Ca3Mn3SiGe2 (P63/mmc)

The starting structure is that of CaAlSi (P63/mmc), with Al replaced by Mn, and the Si on one of its sites replaced by Ge.

VASP relaxed the atoms and the lattice in PBE, with PBE PAW potentials (Si, Ca_pv, Mn_pv, Ge_d), a 520 eV cutoff, Gaussian smearing of 0.1 eV and 7×7×1 k-points along the computed cell's own vectors. The spins are collinear and spin–orbit coupling is left out, so no moment has an orbital part. An atom's moment is the part within a sphere round it, so the atoms' moments needn't add up to the cell's. In a test, such moments on V to Ni lay typically 0.2 to 0.4 μB from measured ordered moments. In a test, a search of spin orders like the one below ended with antiparallel spins for three in four known antiferromagnets, and with parallel ones for seven in eight ferromagnets.

Computing times, on virtual CPUs of a shared Intel Xeon server
Method | k-points | Work | Runs | Total CPU time
PBE (VASP) | 7×7×1 | 1 cell of 18 atoms, relaxed | 8 | 3.1 h
A total includes any relaxation, mostly from another method's geometry, and further runs for band edges, spin states, other properties or references, whose cells and meshes can differ.

A machine-learned potential finds that the relaxed structure, once disturbed, distorts and gains about 29 meV per atom or more. The PBE formation energy is against the pure elements, each relaxed by the same method, and has no fitted corrections. In a test on known compounds, such values lay typically 0.05 eV per atom from measured enthalpies, and over 0.18 in one case of ten. It doesn't show whether the crystal is stable against other compounds.

Property | Method and value
Net spin moment of the 18-atom cell | PBE gives 0.00 μB
Formation energy | PBE gives −0.160 eV/atom
Volume | PBE gives 21.61 Å³ per atom

In PBE the state given has antiparallel spins that cancel, and no gap or one of under 0.1 eV. Its spins started with sizes of 4 μB on Mn. The crystal was first relaxed from a start with parallel spins, and two other patterns of signs were then tried at that geometry. The lower lay 8 meV per atom of Mn below the first state, so it was relaxed in its turn and is the one given. The first had parallel spins, with a net moment of 22.96 μB for this cell. So small a difference leaves the true order open. The relaxation kept the symmetry of the atoms and their starting spins. Any distortions of under 0.02 Å were then averaged out.

The crystal is hexagonal (P63/mmc). Its 18-atom cell in fractional coordinates:
a, b, c = 4.379, 4.379, 23.422 Å; α, β, γ = 90°, 90°, 120°
Si 0.6667 0.3333 0.25
Si 0.3333 0.6667 0.75
Ca 0 0 0.8331
Ca 0 0 0.3331
Ca 0 0 0.6669
Ca 0 0 0.5
Ca 0 0 0.1669
Ca 0 0 0
Mn 0.6667 0.3333 0.9175
Mn 0.6667 0.3333 0.75
Mn 0.6667 0.3333 0.5825
Mn 0.3333 0.6667 0.4175
Mn 0.3333 0.6667 0.25
Mn 0.3333 0.6667 0.0825
Ge 0.6667 0.3333 0.0816
Ge 0.6667 0.3333 0.4184
Ge 0.3333 0.6667 0.5816
Ge 0.3333 0.6667 0.9184

Spin moments in μB, in the same order of atoms:
PBE: 0.09 −0.09 −0.02 0.02 −0.02 0.00 0.02 0.00 3.72 3.58 3.72 −3.72 −3.58 −3.72 0.07 0.07 −0.07 −0.07